EuMg2Ag (Cmcm)

This crystal was modelled from SrMg2Au (Cmcm) by replacing Sr by Eu, then replacing Au by Ag.

Method
The geometry is from PBEsol (420 eV cutoff) under symmetry constraints. Values from the hybrid HSE06 follow a separate relaxation.

Computing times, on virtual CPUs of a shared AMD EPYC server
Method | k-points | One run
PBEsol | 9×9×4 | 1.8 min on 1 CPU
r2SCAN | 9×9×4 | 1.7 min on 2 CPUs
HSE06 | 7×7×3 | 70 s on 12 CPUs
One run is the wall time to compute the 8-atom cell from scratch, at fixed geometry with those k-points, plus any analysis of its bands, orbitals and charges, which differs between methods.

PBEsol: Without U the 4f levels lie too near the Fermi level. HSE06: An open 4f shell can settle in one of several states, which need not be the lowest. HSE06 tends to make a metal's bands too wide and its moments too large, so a GGA is often nearer to measurement. Bulk EuMg2Ag was computed with parallel spins. At its relaxed geometry under PBEsol, the lower of two antiparallel starts ends within 15 meV per magnetic atom, so the true order is left open.

Properties
Property | Method and value
Formation energy (eV/atom) | PBEsol gives −0.238, HSE06 gives −0.213
Spin moment per atom (μB) | PBEsol gives 1.77, HSE06 gives 1.84
Volume per atom (Å³) | PBEsol gives 24.47, HSE06 gives 26.69
Bulk modulus (GPa) | PBEsol gives 41

It has no band gap in PBEsol, and the states at the Fermi level are mainly Eu f. It has none in HSE06 either.

Stability
At 0 K, PBEsol finds no imaginary vibration at the zone centre.

Structure
The crystal is orthorhombic (Cmcm). Its primitive cell in extended XYZ format, in Å:
8
Lattice="2.2056 -5.3469 0 2.2056 5.3469 0 0 0 8.3013" pbc="T T T"
Mg 2.206 -1.585 0.457
Mg 2.206 1.585 7.845
Mg 2.206 1.585 4.607
Mg 2.206 -1.585 3.694
Eu 2.206 -4.702 2.075
Eu 2.206 4.702 6.226
Ag 2.206 2.918 2.075
Ag 2.206 -2.918 6.226